Triclinic GaPOTeSe2 from first principles

This crystal was built from AlPSSe3 (P1) by replacing S by O, then replacing 33.3% of the Se by Te in an ordered pattern, then replacing Al by Ga.

r2SCAN: meta-GGA DFT (our DFT code), gave the structure
HSE06: hybrid DFT (our DFT code), relaxed for itself
PBEsol: plane-wave DFT (our DFT code), relaxed for itself
SevenNet-l3i5: machine-learned potential, relaxed for itself

Computing times, on virtual CPUs of a shared AMD EPYC server
Method | k-points | One run
r2SCAN (our DFT code) | 5×5×5 | 98 s on 1 CPU
PBEsol (our DFT code) | 5×5×5 | 65 s on 1 CPU
TM (VASP) | 5×5×5 | not given
DD-RSH-CAM (VASP) | 3×3×3 | not given
HSE06 (our DFT code) | 3×3×3 | 58 s on 1 CPU
SevenNet-l3i5 | n/a | under 1 s on 1 CPU
One run is the wall time to compute the 6-atom cell from scratch, at fixed geometry with those k-points, plus any analysis of its bands, orbitals and charges, which differs between methods. One run of DD-RSH-CAM (VASP) leaves out the run for its permittivity. Semilocal runs correct the energies, forces and stresses of HSE06 (our DFT code) for a coarse k-mesh, and a single run's time leaves them out.

Spin-orbit coupling is left out of the properties listed below, though the crystal holds Te. The formation energy's elemental references include orthorhombic P. The HSE06 k-mesh is coarse, which can put its gap about 0.05 eV off.

The crystal is triclinic (P1). Its primitive cell in fractional coordinates:
a, b, c = 5.469, 6.217, 6.346 Å; α, β, γ = 55.95°, 64.5°, 86.42°
Ga 0.9862 0.0053 0.9968
P 0.7605 0.2524 0.53
O 0.8561 0.2482 0.7288
Te 0.1562 0.1949 0.1965
Se 0.4137 0.9126 0.7508
Se 0.6061 0.6116 0.3156

Ga has 1 O at 1.93, 2 Se at 2.42 to 2.44 and 1 Te at 2.59 Å.

Property | Method and value
Band gap (eV) | r2SCAN gives 1.69, HSE06 gives 2.32, PBEsol gives 1.15
Formation energy (eV/atom) | r2SCAN gives −0.669, HSE06 gives −0.654, PBEsol gives −0.574, SevenNet-l3i5 gives −0.596
Volume per atom (Å³) | r2SCAN gives 26.11, HSE06 gives 26.49, PBEsol gives 24.70, SevenNet-l3i5 gives 27.54
Mean static permittivity | r2SCAN gives 8.8, PBEsol gives 11.1
Bulk modulus (GPa) | HSE06 gives 20, PBEsol gives 21, SevenNet-l3i5 gives 15
Harmonic-mean electron mass (m_e) | r2SCAN gives 0.817, HSE06 gives 0.828, PBEsol gives 0.627

In r2SCAN the gap is indirect; the valence edge is mainly Se p and Te p; the conduction edge is mainly Te p, Se p and P s.

At 0 K, r2SCAN finds no imaginary vibration at the zone centre.